Relaxed structures: MnCoGa2

In MnCoGa2, one Ga atom in 16 was replaced by Al, Cd or Sn. All runs used one cell of 32 atoms, in which the atoms and the lattice relaxed.

MnCoGa2 (I4/mmm), spin-polarized, relaxed in PBEsol:
{"group": "I4/mmm", "cell": {"a": 3.855, "c": 6.581}, "sites": [["Co", "2b", 0, 0, 0.5], ["Ga", "4d", 0, 0.5, 0.25], ["Mn", "2a", 0, 0, 0]]}

MnCoGa2 (I4/mmm), spin-polarized, relaxed in r2SCAN (doubtful: it relaxed to a cell whose proportions differ from the given one's by over 8%):
{"group": "I4/mmm", "cell": {"a": 3.803, "c": 7.234}, "sites": [["Co", "2b", 0, 0, 0.5], ["Ga", "4d", 0, 0.5, 0.25], ["Mn", "2a", 0, 0, 0]]}

Al substituting for Ga in MnCoGa2 (I4/mmm), 1 in 16, spin-polarized, relaxed in PBEsol:
{"group": "I-4m2", "cell": {"a": 7.716, "c": 13.126}, "sites": [["Al", "2c", 0, 0.5, 0.25], ["Co", "8i", 0, 0.2494, 0.1252], ["Co", "8i", 0, 0.251, 0.625], ["Ga", "2a", 0, 0, 0], ["Ga", "2b", 0, 0, 0.5], ["Ga", "2d", 0, 0.5, 0.75], ["Ga", "4e", 0, 0, 0.2502], ["Ga", "4f", 0, 0.5, 0.0017], ["Ga", "8g", 0.2498, 0.2498, 0], ["Ga", "8h", 0.2482, 0.2518, 0.25], ["Mn", "8i", 0, 0.2481, 0.3755], ["Mn", "8i", 0, 0.2507, 0.8748]]}

Al substituting for Ga in MnCoGa2 (I4/mmm), 1 in 16, spin-polarized, relaxed in r2SCAN (doubtful: it relaxed to a cell whose proportions differ from the given one's by over 8%):
32
Lattice="0 5.3803 -5.3803 0 5.3803 5.3803 7.2184 0 -5.3803" pbc="T T T"
Mn 3.608 5.375 -8.065
Ga 5.429 4.035 -6.725
Ga 5.414 6.725 -6.731
Mn 3.608 2.695 -5.385
Co 3.613 5.379 -5.381
Mn 7.216 5.389 -5.371
Mn 3.61 8.062 -5.372
Co 7.217 8.071 -5.381
Ga 5.413 1.345 -4.035
Ga 1.804 4.035 -4.022
Ga 5.414 4.03 -4.035
Ga 1.799 6.725 -4.035
Ga 5.414 6.725 -4.035
Ga 5.414 9.421 -4.035
Co 3.601 2.695 -2.685
Co 0.009 5.375 -2.685
Mn 3.61 5.389 -2.699
Co 7.217 5.379 -2.689
Co 3.613 8.071 -2.689
Mn 7.216 8.062 -2.699
Ga 1.804 1.358 -1.345
Al 1.804 4.035 -1.345
Ga 5.399 4.035 -1.345
Ga 1.804 6.712 -1.345
Ga 5.414 6.725 -1.34
Ga 1.805 9.416 -1.345
Co 0.009 2.695 -0.005
Co 3.601 5.375 -0.005
Ga 1.804 4.035 1.332
Ga 1.811 6.725 1.345
Mn 0 2.695 2.695
Mn 0 5.376 5.376

Cd substituting for Ga in MnCoGa2 (I4/mmm), 1 in 16, spin-polarized, relaxed in PBEsol:
{"group": "I-4m2", "cell": {"a": 7.735, "c": 13.314}, "sites": [["Cd", "2b", 0, 0, 0.5], ["Co", "8i", 0, 0.2482, 0.8748], ["Co", "8i", 0, 0.2591, 0.3704], ["Ga", "2a", 0, 0, 0], ["Ga", "2c", 0, 0.5, 0.25], ["Ga", "2d", 0, 0.5, 0.75], ["Ga", "4e", 0, 0, 0.2557], ["Ga", "4f", 0, 0.5, 0.0039], ["Ga", "8g", 0.2488, 0.2488, 0], ["Ga", "8h", 0.2488, 0.2512, 0.75], ["Mn", "8i", 0, 0.2448, 0.1274], ["Mn", "8i", 0, 0.2612, 0.6257]]}

Cd substituting for Ga in MnCoGa2 (I4/mmm), 1 in 16, spin-polarized, relaxed in r2SCAN (doubtful: it relaxed to a cell whose proportions differ from the given one's by over 8%):
32
Lattice="0 5.4015 -5.4015 0 5.402 5.402 7.287 -0.0003 -5.4017" pbc="T T T"
Mn 3.665 5.383 -8.084
Co 7.234 5.449 -8.15
Ga 5.524 4.051 -6.752
Ga 5.465 6.752 -6.747
Mn 3.665 2.719 -5.42
Co 7.234 2.653 -5.354
Co 3.651 5.397 -5.406
Mn 7.276 5.45 -5.353
Mn 3.656 8.053 -5.352
Co 7.278 8.106 -5.405
Ga 5.466 1.35 -4.051
Ga 1.822 4.051 -4.077
Ga 5.465 4.056 -4.051
Ga 1.777 6.752 -4.051
Ga 5.466 6.752 -4.051
Ga 5.465 9.448 -4.051
Co 3.697 2.653 -2.749
Mn 7.265 2.719 -2.682
Co 7.278 5.398 -2.697
Mn 3.656 5.451 -2.75
Co 3.651 8.107 -2.696
Mn 7.276 8.054 -2.749
Ga 1.822 1.324 -1.35
Cd 1.823 4.051 -1.35
Ga 5.406 4.051 -1.35
Ga 1.822 6.778 -1.35
Ga 5.465 6.752 -1.355
Ga 1.821 9.453 -1.35
Co 3.697 5.45 0.048
Mn 7.265 5.383 -0.018
Ga 1.822 4.051 1.377
Ga 1.866 6.752 1.351

Sn substituting for Ga in MnCoGa2 (I4/mmm), 1 in 16, spin-polarized, relaxed in PBEsol:
32
Lattice="0 5.499 -5.499 0 5.4987 5.4987 6.5787 0.0002 -5.4989" pbc="T T T"
Co 6.546 5.531 -8.28
Mn 3.311 5.488 -8.238
Ga 4.955 4.124 -6.874
Ga 4.934 6.874 -6.873
Co 6.546 2.718 -5.467
Mn 3.311 2.76 -5.51
Co 3.302 5.492 -5.506
Mn 6.557 5.543 -5.455
Mn 3.311 8.205 -5.455
Co 6.567 8.255 -5.506
Ga 1.645 4.124 -4.179
Ga 4.934 1.375 -4.124
Ga 4.934 4.125 -4.124
Ga 1.624 6.874 -4.124
Ga 4.934 6.874 -4.124
Ga 4.934 9.622 -4.125
Co 3.321 2.718 -2.781
Mn 3.311 5.543 -2.793
Mn 6.557 8.204 -2.794
Mn 6.557 2.761 -2.739
Co 6.567 5.492 -2.743
Co 3.302 8.255 -2.743
Ga 1.645 1.32 -1.375
Sn 1.644 4.124 -1.375
Ga 4.913 4.124 -1.375
Ga 1.645 6.929 -1.375
Ga 4.934 6.873 -1.376
Ga 1.645 9.623 -1.375
Co 3.321 5.53 0.031
Mn 6.557 5.488 -0.011
Ga 1.645 4.124 1.43
Ga 1.665 6.874 1.375

Sn substituting for Ga in MnCoGa2 (I4/mmm), 1 in 16, spin-polarized, relaxed in r2SCAN (doubtful: it relaxed to a cell whose proportions differ from the given one's by over 8%):
32
Lattice="0 5.4255 -5.4255 0 5.4247 5.4247 7.2438 0.0004 -5.4251" pbc="T T T"
Co 7.207 5.451 -8.163
Mn 3.646 5.416 -8.128
Ga 5.46 4.069 -6.782
Ga 5.433 6.782 -6.782
Mn 3.646 2.723 -5.435
Co 7.207 2.688 -5.4
Co 3.631 5.424 -5.427
Mn 7.223 5.478 -5.373
Mn 3.643 8.085 -5.373
Co 7.234 8.139 -5.427
Ga 5.433 1.357 -4.069
Ga 1.811 4.069 -4.138
Ga 5.433 4.069 -4.069
Ga 1.773 6.782 -4.069
Ga 5.433 6.782 -4.069
Ga 5.433 9.494 -4.069
Mn 3.643 5.478 -2.766
Mn 7.223 8.086 -2.765
Co 3.66 2.687 -2.738
Mn 7.219 2.723 -2.703
Co 7.234 5.424 -2.712
Co 3.631 8.139 -2.712
Ga 1.811 1.287 -1.356
Sn 1.812 4.069 -1.357
Ga 5.406 4.069 -1.357
Ga 5.433 6.782 -1.357
Ga 1.811 6.85 -1.357
Ga 1.81 9.494 -1.357
Mn 7.219 5.415 -0.01
Co 3.66 5.451 0.025
Ga 1.811 4.069 1.425
Ga 1.848 6.781 1.356
